Relaxed structures: BaTiO3

Biaxial strain was applied to BaTiO3 in the (0001) plane. Positive strain is tensile. The atoms and the rest of the lattice relaxed, so that the only stress is the imposed one.

BaTiO3 (R3m), +0.5% biaxial strain in the (0001) plane, relaxed in r2SCAN (VASP):
{"group": "R3m", "cell": {"a": 5.706, "c": 6.972}, "sites": [["Ba", "3a", 0, 0, 0.9992], ["O", "9b", 0.0061, 0.5031, 0.0143], ["Ti", "3a", 0, 0, 0.4869]]}

BaTiO3 (R3m), +0.5% biaxial strain in the (0001) plane, relaxed in PBEsol (Quantum ESPRESSO):
{"group": "R3m", "cell": {"a": 5.677, "c": 6.934}, "sites": [["Ba", "3a", 0, 0, 0.9994], ["O", "9b", 0.0055, 0.5028, 0.0142], ["Ti", "3a", 0, 0, 0.4869]]}

BaTiO3 (R3m), +1% biaxial strain in the (0001) plane, relaxed in r2SCAN (VASP):
{"group": "R3m", "cell": {"a": 5.734, "c": 6.963}, "sites": [["Ba", "3a", 0, 0, 0.9988], ["O", "9b", 0.007, 0.5035, 0.0147], ["Ti", "3a", 0, 0, 0.486]]}

BaTiO3 (R3m), +1.5% biaxial strain in the (0001) plane, relaxed in r2SCAN (VASP):
{"group": "R3m", "cell": {"a": 5.763, "c": 6.955}, "sites": [["Ba", "3a", 0, 0, 0.9984], ["O", "9b", 0.0079, 0.5039, 0.0152], ["Ti", "3a", 0, 0, 0.4851]]}

BaTiO3 (R3m), +1.5% biaxial strain in the (0001) plane, other dimensions held, relaxed in r2SCAN (VASP):
{"group": "R3m", "cell": {"a": 5.763, "c": 6.982}, "sites": [["Ba", "3a", 0, 0, 0.998], ["O", "9b", 0.008, 0.504, 0.0155], ["Ti", "3a", 0, 0, 0.4844]]}

BaTiO3 (R3m), +1.5% biaxial strain in the (0001) plane, other dimensions held, relaxed in PBEsol (Quantum ESPRESSO):
{"group": "R3m", "cell": {"a": 5.734, "c": 6.945}, "sites": [["Ba", "3a", 0, 0, 0.9982], ["O", "9b", 0.0074, 0.5037, 0.0154], ["Ti", "3a", 0, 0, 0.4845]]}
